Crystal record: NbV5Ir2 (P-4m2)

NbV5Ir2 was built from Nb3Pt (Pm-3n) by replacing Pt by Ir, then replacing 83.3% of the Nb by V in an ordered pattern.

We optimised the atoms and lattice with plane-wave r2SCAN in our DFT code, keeping the symmetry. We then ran RPA@r2SCAN (VASP) on the result. For comparison we relaxed it with the hybrid HSE06 (our DFT code) and PBEsol (our DFT code).

Computing times, on virtual CPUs of a shared AMD EPYC server
Method | k-points | One run
r2SCAN (our DFT code) | 8×8×8 | 64 s on 1 CPU
PBEsol (our DFT code) | 8×8×8 | 46 s on 1 CPU
r2SCAN+SOC (our DFT code) | 8×8×8 | 84 s on 2 CPUs
HSE06 (our DFT code) | 7×7×7 | 57 s on 6 CPUs
RPA@r2SCAN (VASP) | n/a | not given
One run is the wall time to compute the 8-atom cell from scratch, at fixed geometry with those k-points, plus any analysis of its bands, orbitals and charges, which differs between methods. The RPA's time for a cell covers about twenty starts of its program, on the primitive cell and several k-meshes, which count as one run.

The RPA's numerical error is about 5 meV per atom in a crystal with a clear gap and 15 in one without, or at times three times that, so it doesn't resolve smaller differences. HSE06 tends to make a metal's bands too wide and its moments too large, so a GGA is often nearer to measurement. The density of states is a broadened average over interpolated bands, and can be 20% or more from the value at the Fermi level itself.

The crystal is tetragonal (P-4m2). Its primitive cell in POSCAR format:
NbV5Ir2
1.0
-4.8223 0 0
0 -4.8499 0
0 0 4.8223
V Nb Ir
5 1 2
Direct
0.2478 0.9968 0.5
0.7522 0.9968 0.5
0.5 0.75 0
0 0.5032 0.7478
0 0.5032 0.2522
0.5 0.25 0
0 0.9936 0
0.5 0.5064 0.5

Property | r2SCAN | HSE06 | PBEsol | RPA@r2SCAN
Formation energy (eV/atom) | −0.511 | −0.583 | −0.454 | −0.469
Volume per atom (Å³) | 14.10 | 13.90 | 13.85 | n/a
Bulk modulus (GPa) | n/a | 264 | 253 | n/a
Density of states within 0.4 eV of E_F (states/eV per atom) | 0.75 | 0.44 | 0.85 | n/a
Shear modulus (GPa) | n/a | 140 | 123 | n/a
Debye temperature from elasticity (K) | n/a | 493 | 463 | n/a

It has no band gap in r2SCAN, and the states at the Fermi level are mainly V d. It has none in HSE06 either.

At 0 K, r2SCAN finds no imaginary vibration at the zone centre. Its r2SCAN energy of mixing from Nb3Ir and V3Ir in the Pm-3n structure is +40 meV/atom. In RPA@r2SCAN (VASP), at the r2SCAN geometry, this crystal's energy of mixing from Nb3Ir and V3Ir in the Pm-3n structure is 37.2 meV/atom.